Relaxed structures from a DFT study of Zn on Hf's site in HfZrO4 (Cmmm)

They can include metastable forms and reference structures, such as a clean host or a free molecule. Learned potentials proposed many of the starting structures, and made any amorphous part.

A periodic cell (Hf11O48ZnZr12, charge -2), relaxed in HSE06:
72
Lattice="6.855 -6.8707 0 -6.855 -6.8707 0 0 0 -9.7154" pbc="T T T"
Zr -0.004 -10.364 -8.098
O -3.441 -8.983 -8.095
O 3.433 -8.984 -8.095
O -0.004 -8.201 -8.098
Zr -3.493 -6.872 -8.126
Zr 3.485 -6.872 -8.126
O -0.004 -5.542 -8.098
O -3.443 -4.76 -8.095
O 3.434 -4.76 -8.095
Zr -0.003 -3.38 -8.101
O -0.003 -12.362 -8.018
O -0.003 -1.379 -8.023
O -1.348 -10.278 -6.468
O 1.34 -10.277 -6.468
Hf 3.423 -10.307 -6.478
O -4.755 -6.871 -6.465
O -2.1 -6.872 -6.484
Hf -0.003 -6.872 -6.494
O 2.093 -6.872 -6.484
O 4.748 -6.872 -6.466
Hf 6.852 -6.872 -6.527
O -1.347 -3.464 -6.47
O 1.339 -3.465 -6.47
Hf 3.423 -3.436 -6.478
O -0.004 -12.401 -4.859
Zr -0.004 -10.324 -4.859
O -3.442 -8.978 -4.86
O 3.435 -8.979 -4.859
O -0.004 -8.199 -4.86
Zr -3.406 -6.871 -4.859
Zr 3.398 -6.872 -4.859
O -0.004 -5.543 -4.86
O -3.441 -4.765 -4.86
O 3.435 -4.765 -4.86
Zr -0.004 -3.419 -4.86
O -0.004 -1.342 -4.859
O -1.348 -10.277 -3.251
O 1.341 -10.277 -3.251
O -4.756 -6.872 -3.253
O 4.748 -6.872 -3.253
Hf 3.424 -10.307 -3.241
O -2.1 -6.872 -3.234
Hf -0.002 -6.873 -3.226
O 2.094 -6.872 -3.234
O -1.347 -3.465 -3.249
O 1.339 -3.465 -3.249
Hf 3.424 -3.436 -3.242
Hf -0.003 -0.001 -3.192
O -0.004 -12.362 -1.701
O -0.005 -1.381 -1.698
Zr -0.004 -10.364 -1.62
O -3.44 -8.984 -1.623
O 3.434 -8.984 -1.623
O -0.004 -8.2 -1.621
Zr -3.49 -6.871 -1.594
Zr 3.487 -6.872 -1.592
O -0.003 -5.543 -1.621
O -3.442 -4.76 -1.623
O 3.434 -4.759 -1.623
Zr -0.004 -3.381 -1.618
O -1.344 -10.293 -0.002
O 1.336 -10.293 -0.002
Hf 3.424 -10.308 -0.001
O -4.751 -6.873 -0.002
O -2.104 -6.871 -0.001
Hf -0.003 -6.87 0
O 2.096 -6.872 -0.002
O 4.744 -6.872 -0.001
O -1.346 -3.451 -0.001
O 1.338 -3.45 -0.002
Hf 3.424 -3.436 -0.001
Zn 0 -0.012 0.001

A periodic cell (Hf11O48ZnZr12, charge -1, net moment 1 μB), relaxed in HSE06:
72
Lattice="6.855 -6.8707 0 -6.855 -6.8707 0 0 0 -9.7154" pbc="T T T"
O -4.754 -6.881 -9.706
O 4.747 -6.881 -9.706
O -1.337 -3.438 -9.695
O 1.33 -3.44 -9.695
Zr -0.004 -10.363 -8.098
O -3.43 -8.98 -8.099
O 3.423 -8.98 -8.099
O -0.004 -8.22 -8.096
Zr -3.47 -6.865 -8.13
Zr 3.464 -6.865 -8.129
O -0.004 -5.596 -8.102
O -3.431 -4.758 -8.093
O 3.423 -4.757 -8.092
Zr -0.004 -3.599 -8.106
O -0.004 -1.358 -8.076
O -0.003 -12.373 -8.022
Hf -3.425 -10.297 -6.479
O -1.343 -10.278 -6.463
O 1.336 -10.278 -6.463
Hf 3.417 -10.297 -6.479
O -4.783 -6.905 -6.489
O -2.099 -6.881 -6.477
Hf -0.003 -6.921 -6.473
O 2.092 -6.881 -6.477
O 4.776 -6.905 -6.489
O -1.333 -3.43 -6.5
O 1.326 -3.429 -6.5
Hf -0.003 -13.611 -6.417
O -3.448 -8.979 -4.855
O 3.44 -8.979 -4.855
Zr -3.407 -6.875 -4.853
Zr 3.399 -6.873 -4.853
O -0.003 -5.531 -4.889
O -3.442 -4.769 -4.874
O 3.435 -4.769 -4.875
Zr -0.003 -3.393 -4.854
O -0.004 -1.318 -4.861
O -0.003 -12.372 -4.829
Zr -0.004 -10.273 -4.845
O -0.004 -8.185 -4.838
O -4.762 -6.866 -3.251
O 4.755 -6.865 -3.251
O -1.342 -3.464 -3.252
O 1.335 -3.464 -3.252
O -1.35 -10.281 -3.25
O 1.342 -10.281 -3.25
O -2.101 -6.86 -3.242
O 2.094 -6.86 -3.242
Hf -0.003 -6.808 -3.225
Hf -3.428 -3.449 -3.242
Hf 3.421 -3.45 -3.241
Hf -0.004 -0.017 -3.164
O -0.003 -12.357 -1.692
O -0.003 -8.198 -1.652
O -0.003 -1.377 -1.684
Zr -0.004 -10.353 -1.627
O -3.446 -8.985 -1.629
O 3.44 -8.985 -1.629
Zr -3.494 -6.874 -1.597
Zr 3.487 -6.874 -1.597
O -0.004 -5.542 -1.594
O -3.437 -4.763 -1.617
O 3.43 -4.763 -1.617
Zr -0.004 -3.375 -1.62
Zn -0.002 -13.628 -0.039
Hf -3.424 -10.303 -0.005
O -1.34 -10.289 -0.004
O 1.333 -10.288 -0.004
Hf 3.417 -10.303 -0.004
O -2.099 -6.884 -0.006
Hf -0.003 -6.944 -0.03
O 2.093 -6.885 -0.007

A periodic cell (Hf11O48ZnZr12, charge +1, net moment 1 μB), relaxed in DD-RSH-CAM:
72
Lattice="6.855 -6.8707 0 -6.855 -6.8707 0 0 0 -9.7154" pbc="T T T"
O -1.328 -10.33 -9.688
O -2.216 -6.861 -9.709
O 4.654 -6.853 -9.711
O -5.446 -6.057 -8.929
O 0.513 -12.45 -8.135
Zr 0.013 -10.108 -8.13
O 3.413 -8.974 -8.101
O -3.463 -8.935 -8.127
O -0.034 -8.141 -8.108
Zr 3.41 -6.861 -8.119
O -0.039 -5.545 -8.105
O -3.386 -4.765 -8.094
O 3.401 -4.751 -8.104
Zr -0.004 -3.414 -8.112
O -0.034 -1.355 -8.079
Zr -3.311 -6.853 -7.971
O -1.32 -10.362 -6.546
O 1.325 -10.304 -6.515
Hf 3.43 -10.29 -6.481
O -4.745 -6.93 -6.458
O -2.091 -6.86 -6.453
O 2.111 -6.865 -6.466
Hf 0.063 -6.821 -6.459
O 4.793 -6.837 -6.517
O 1.327 -3.452 -6.484
O -1.333 -3.446 -6.471
Hf 3.413 -3.439 -6.49
Hf -0.001 -0.198 -6.402
O 0.034 -12.465 -4.892
Zr -0.005 -10.37 -4.883
O -3.421 -8.972 -4.874
O 3.451 -8.971 -4.864
O 0.01 -8.227 -4.907
Zr -3.506 -6.866 -4.868
Zr 3.486 -6.86 -4.867
O -3.455 -4.768 -4.87
O 3.445 -4.754 -4.873
Zr -0.009 -3.496 -4.851
O 0.019 -5.576 -4.846
O 0.026 -1.38 -4.828
Hf -3.428 -10.301 -3.256
O -1.334 -10.302 -3.267
O 1.322 -10.301 -3.262
Hf 0.095 -6.976 -3.256
O -2.043 -6.885 -3.321
O 2.129 -6.888 -3.267
O -1.344 -3.488 -3.255
O 1.338 -3.488 -3.258
Hf 0.023 -13.713 -3.156
Hf 3.416 -10.297 -3.249
O -4.698 -6.865 -3.203
O 4.772 -6.869 -3.24
Zr -3.194 -6.865 -1.788
O -0.013 -12.408 -1.663
O -0.049 -5.582 -1.667
O 0.05 -1.415 -1.715
Zr -0.006 -10.413 -1.623
O 3.434 -8.983 -1.633
O -3.453 -8.931 -1.607
O -0.062 -8.201 -1.612
Zr 3.443 -6.858 -1.624
O -3.459 -4.8 -1.61
O 3.431 -4.745 -1.637
Zr 0.009 -3.451 -1.643
Zn -0.35 -0.424 -0.115
Hf 3.433 -10.295 -0.011
O 1.33 -10.245 -0.006
O 2.05 -6.854 -0.019
Hf 0.001 -6.816 -0.045
O 1.328 -3.47 -0.011
O -1.333 -3.43 -0.023
Hf 3.422 -3.443 -0.01

A periodic cell (Hf11O48ZnZr12), relaxed in DD-RSH-CAM:
72
Lattice="6.855 -6.8707 0 -6.855 -6.8707 0 0 0 -9.7154" pbc="T T T"
O -1.317 -10.331 -9.686
O -2.248 -6.862 -9.705
O 4.688 -6.86 -9.708
O -5.433 -6.307 -8.94
O 0.474 -12.475 -8.103
Zr 0.07 -10.227 -8.126
O 3.421 -8.965 -8.103
O -3.483 -8.936 -8.128
O -0.001 -8.201 -8.112
Zr 3.41 -6.859 -8.129
O -0.032 -5.577 -8.11
O -3.383 -4.73 -8.079
O 3.409 -4.745 -8.109
Zr 0.001 -3.433 -8.101
Zr -3.459 -6.814 -8.024
O -0.117 -1.425 -8.012
O -1.308 -10.377 -6.551
Hf -3.428 -10.293 -6.499
O 1.346 -10.26 -6.473
Hf 3.447 -10.278 -6.474
Hf 0.021 -6.86 -6.474
O 2.095 -6.868 -6.469
O -2.13 -6.843 -6.503
O 4.766 -6.818 -6.516
O -1.329 -3.482 -6.457
O 1.342 -3.467 -6.477
Hf -0.01 -0.132 -6.462
O -4.765 -6.937 -6.408
O 0.009 -12.44 -4.88
Zr -0.004 -10.364 -4.877
O -3.4 -8.971 -4.874
O 3.464 -8.957 -4.856
O -0.019 -8.217 -4.891
Zr -3.464 -6.859 -4.894
Zr 3.47 -6.848 -4.874
O 0.014 -5.575 -4.862
O -3.448 -4.756 -4.863
O 3.443 -4.746 -4.872
Zr -0.001 -3.473 -4.856
O 0.007 -1.368 -4.862
Hf -3.422 -10.296 -3.256
O -1.338 -10.288 -3.263
O 1.33 -10.277 -3.264
O -2.046 -6.868 -3.299
Hf 0.096 -6.937 -3.254
O 2.128 -6.876 -3.259
O -1.337 -3.474 -3.252
O 1.345 -3.476 -3.254
Hf 3.421 -10.285 -3.248
Hf -6.834 -6.861 -3.182
O -4.705 -6.874 -3.226
O 4.768 -6.868 -3.248
Zr -3.23 -6.851 -1.789
O -0.017 -12.374 -1.736
O 0.028 -1.397 -1.696
Zr -0.009 -10.401 -1.629
O 3.451 -8.976 -1.627
O -3.452 -8.931 -1.609
O -0.058 -8.193 -1.623
Zr 3.478 -6.856 -1.613
O -0.039 -5.58 -1.645
O -3.451 -4.783 -1.618
O 3.444 -4.741 -1.633
Zr 0.01 -3.428 -1.635
Zn -0.229 -0.32 -0.057
Hf -3.42 -10.298 -0.005
O 1.351 -10.264 -0.027
Hf -0.004 -6.858 -0.031
O 2.056 -6.861 -0.028
O -1.326 -3.456 -0.021
O 1.335 -3.456 -0.009
Hf -3.409 -3.425 -0.005

A periodic cell (Hf11O48ZnZr12, charge -2), relaxed in DD-RSH-CAM:
72
Lattice="6.855 -6.8707 0 -6.855 -6.8707 0 0 0 -9.7154" pbc="T T T"
Zr -0.004 -10.364 -8.101
O -3.441 -8.986 -8.096
O 3.433 -8.986 -8.096
O -0.004 -8.196 -8.097
Zr -3.482 -6.872 -8.123
Zr 3.474 -6.872 -8.123
O -0.004 -5.547 -8.097
O -3.442 -4.757 -8.095
O 3.433 -4.757 -8.096
Zr -0.004 -3.38 -8.1
O -0.003 -12.363 -8.014
O -0.003 -1.379 -8.019
O -1.343 -10.284 -6.469
O 1.336 -10.283 -6.469
Hf 3.423 -10.307 -6.478
O -4.751 -6.872 -6.47
O -2.103 -6.872 -6.477
Hf -0.004 -6.872 -6.492
O 2.096 -6.872 -6.477
O 4.743 -6.872 -6.47
Hf 6.851 -6.872 -6.523
O -1.343 -3.459 -6.47
O 1.335 -3.459 -6.469
Hf 3.424 -3.436 -6.478
O -0.003 -12.4 -4.86
Zr -0.004 -10.322 -4.859
O -3.441 -8.982 -4.859
O 3.434 -8.982 -4.859
O -0.004 -8.198 -4.859
Zr -3.409 -6.872 -4.859
Zr 3.401 -6.872 -4.859
O -0.004 -5.545 -4.859
O -3.44 -4.762 -4.859
O 3.433 -4.762 -4.859
Zr -0.004 -3.422 -4.859
O -0.003 -1.344 -4.86
O -1.343 -10.284 -3.25
O 1.336 -10.284 -3.25
Hf 3.424 -10.307 -3.24
O -4.751 -6.872 -3.248
O -2.103 -6.872 -3.241
Hf -0.003 -6.872 -3.227
O 2.096 -6.872 -3.242
O 4.744 -6.872 -3.248
Hf 6.852 -6.872 -3.195
O -1.343 -3.459 -3.249
O 1.336 -3.459 -3.249
Hf 3.424 -3.436 -3.24
O -0.003 -12.363 -1.705
O -0.004 -1.38 -1.701
Zr -0.004 -10.364 -1.617
O -3.44 -8.986 -1.623
O 3.434 -8.986 -1.623
O -0.004 -8.196 -1.622
Zr -3.48 -6.871 -1.595
Zr 3.476 -6.872 -1.595
O -0.004 -5.547 -1.621
O -3.441 -4.757 -1.623
O 3.434 -4.757 -1.623
Zr -0.004 -3.381 -1.619
O -1.341 -10.299 -0.002
O 1.333 -10.298 -0.002
Hf 3.424 -10.307 -0.002
O -4.728 -6.872 -0.001
O -2.105 -6.871 -0.001
Hf -0.003 -6.872 -0.002
O 2.097 -6.872 -0.002
O 4.719 -6.872 -0.001
O -1.341 -3.445 -0.002
O 1.333 -3.445 -0.001
Hf 3.424 -3.436 -0.002
Zn 0 -0.011 0

A periodic cell (Hf11O48ZnZr12, charge -1, net moment 1 μB), relaxed in DD-RSH-CAM:
72
Lattice="6.855 -6.8707 0 -6.855 -6.8707 0 0 0 -9.7154" pbc="T T T"
O -4.736 -6.876 -9.706
O 4.729 -6.876 -9.706
O 1.326 -3.45 -9.693
O -1.333 -3.45 -9.693
Zr -0.004 -10.359 -8.102
O -3.433 -8.982 -8.098
O 3.426 -8.982 -8.098
O -0.004 -8.214 -8.094
Zr -3.469 -6.868 -8.127
Zr 3.463 -6.867 -8.126
O -0.004 -5.602 -8.1
O -3.431 -4.757 -8.093
O 3.424 -4.758 -8.093
Zr -0.004 -3.612 -8.104
O -0.003 -1.36 -8.085
O -0.003 -12.368 -8.02
Hf -3.426 -10.297 -6.481
O -1.338 -10.284 -6.464
O 1.331 -10.284 -6.464
Hf 3.419 -10.297 -6.481
O -4.779 -6.894 -6.487
O -2.101 -6.882 -6.473
Hf -0.003 -6.924 -6.465
O 2.094 -6.882 -6.473
O 4.772 -6.893 -6.487
O -1.331 -3.439 -6.504
O 1.324 -3.437 -6.504
Hf -0.003 -13.605 -6.417
O -3.446 -8.983 -4.857
O 3.439 -8.983 -4.856
Zr -3.408 -6.875 -4.854
Zr 3.401 -6.875 -4.854
O -0.003 -5.532 -4.884
O -3.44 -4.765 -4.871
O 3.432 -4.765 -4.871
Zr -0.004 -3.391 -4.868
O -0.004 -1.314 -4.864
O -0.004 -12.375 -4.833
Zr -0.004 -10.27 -4.845
O -0.004 -8.188 -4.839
O -1.332 -3.457 -3.254
O 1.325 -3.457 -3.254
O -1.344 -10.282 -3.25
O 1.337 -10.282 -3.25
O -4.755 -6.867 -3.247
O -2.105 -6.859 -3.246
O 2.098 -6.859 -3.246
O 4.748 -6.867 -3.247
Hf -0.003 -6.813 -3.227
Hf -3.427 -3.445 -3.241
Hf 3.42 -3.445 -3.241
Hf -0.004 -0.021 -3.163
O -0.003 -12.354 -1.703
O -0.003 -8.195 -1.651
O -0.004 -1.375 -1.686
Zr -0.004 -10.352 -1.624
O -3.449 -8.989 -1.627
O 3.442 -8.989 -1.627
Zr -3.487 -6.875 -1.593
Zr 3.48 -6.875 -1.593
O -0.004 -5.546 -1.599
O -3.437 -4.759 -1.618
O 3.43 -4.759 -1.618
Zr -0.004 -3.37 -1.612
Zn -0.002 -13.611 -0.049
Hf -3.426 -10.302 -0.002
O -1.338 -10.292 -0.004
O 1.331 -10.292 -0.004
Hf 3.418 -10.302 -0.001
O -2.1 -6.884 -0.003
Hf -0.003 -6.947 -0.033
O 2.092 -6.884 -0.003
